Relaxed structures: W2Mo3

Films of W2Mo3 with (100) faces were cut to different thicknesses. Each has the bulk's composition, and bare surfaces. Indices refer to the conventional cell of the ordered crystal (C2/m). On the cubic axes of the simpler crystal in which Mo and W aren't told apart, (100) is of the type {211}. The in-plane lattice was held at the bulk's, and all atoms relaxed.

W2Mo3 (C2/m), relaxed in PBE (GPAW):
{"group": "C2/m", "cell": {"a": 13.071, "b": 4.478, "c": 2.745, "beta": 98.02}, "sites": [["Mo", "2a", 0, 0, 0], ["Mo", "4i", 0.2001, 0, 0.8015], ["W", "4i", 0.1001, 0.5, 0.3997]]}

The (100) surface of W2Mo3 (C2/m), 6.5 Å film, relaxed in PBE (GPAW):
5
Lattice="4.4781 0 0 0 2.7445 0 0 0 18.1788" pbc="T T F"
Mo 2.239 2.675 6.65
W 0 0.878 7.806
Mo 2.239 1.832 9.089
W 0 0.042 10.373
Mo 2.239 0.989 11.529

The (100) surface of W2Mo3 (C2/m), 12.9 Å film, relaxed in PBE (GPAW):
10
Lattice="4.4781 0 0 0 2.7445 0 0 0 24.6502" pbc="T T F"
Mo 2.239 2.676 6.683
W 0 0.893 7.786
Mo 2.239 1.866 9.084
W 0 0.012 10.373
Mo 2.239 0.934 11.699
Mo 0 1.818 12.952
W 2.239 2.74 14.278
Mo 0 0.886 15.566
W 2.239 1.859 16.864
Mo 0 0.076 17.968

The (100) surface of W2Mo3 (C2/m), 19.4 Å film, relaxed in PBE (GPAW):
15
Lattice="4.4781 0 0 0 2.7445 0 0 0 31.1216" pbc="T T F"
Mo 2.239 2.659 6.688
W 0 0.89 7.787
Mo 2.239 1.856 9.082
W 0 0.015 10.378
Mo 2.239 0.926 11.697
Mo 0 1.822 12.972
W 2.239 0.012 14.263
Mo 0 0.92 15.561
W 2.239 1.828 16.859
Mo 0 0.018 18.149
Mo 2.239 0.914 19.425
W 0 1.825 20.743
Mo 2.239 2.729 22.039
W 0 0.95 23.334
Mo 2.239 1.925 24.434
